Crystal record: Ga2Te2ClBr (Cm)

Ga2Te2ClBr was modelled from Al2Te2ClBr (Cm) by replacing Al by Ga.

VASP relaxed the cell in HSE06+D3, with PBE PAW potentials (Cl, Ga_d, Br, Te_GW), a 450 eV cutoff, Gaussian smearing of 0.02 eV, 25% exact exchange screened at 0.2 1/Å, and energies, forces and stresses corrected to twice the k-points along each axis by r2SCAN's change. A copy was also relaxed with r2SCAN+D3(BJ) (our DFT code) and r2SCAN+rVV10+SOC (our DFT code).

Computing times, on virtual CPUs of a shared Intel Xeon server
Method | k-points | One run
HSE06+D3 (VASP) | 4×3×4 | not given
r2SCAN+D3(BJ) (our DFT code) | 6×4×6 | 2.5 min on 1 CPU
MS-PBEl (VASP) | 6×4×6 | not given
r2SCAN+rVV10+SOC (our DFT code) | 6×4×6 | 2.3 min on 2 CPUs
revM06 (VASP) | 4×2×4 | not given
One run is the wall time to compute the 6-atom cell from scratch, at fixed geometry with those k-points, plus any analysis of its bands, orbitals and charges, which differs between methods. Semilocal runs correct the energies, forces and stresses of HSE06+D3 (VASP) for a coarse k-mesh, and a single run's time leaves them out.

The formation energy's elemental references include the Br2 molecule. HSE06+D3 (VASP): In tests on layered crystals, this functional mostly had a layer's own lattice within 1%, but put the layers 2 to 3% too far apart. The HSE06+D3 k-mesh is coarse, which can put its gap about 0.05 eV off.

{"space_group": "Cm (No. 8)", "abc_angstrom": [15.222, 4.086, 6.547], "angles": [90, 93.89, 90], "sites": [["Ga", "2a", 0.009, 0, 0.0202], ["Ga", "2a", 0.3408, 0, 0.1143], ["Cl", "2a", 0.2425, 0, 0.3362], ["Br", "2a", 0.1138, 0, 0.7829], ["Te", "2a", 0.5073, 0, 0.2778], ["Te", "2a", 0.8424, 0, 0.8571]]}

Property | HSE06+D3 | r2SCAN+D3(BJ) | r2SCAN+rVV10+SOC
Band gap (eV) | 2.07 | 1.44 | 1.15
Formation energy (eV/atom) | n/a | −0.774 | −0.770
Volume per atom (Å³) | 33.86 | 32.02 | 31.71
Harmonic-mean electron mass (m_e) | 0.377 | 0.338 | 0.334

In HSE06+D3 the gap is indirect. revM06 typically makes a semiconductor's gap 1.3 eV too wide. The hybrid revM06 in the program VASP disagrees on the band gap, giving 3.49 eV.

At 0 K, rVV10 in our DFT code finds no imaginary vibration at the zone centre.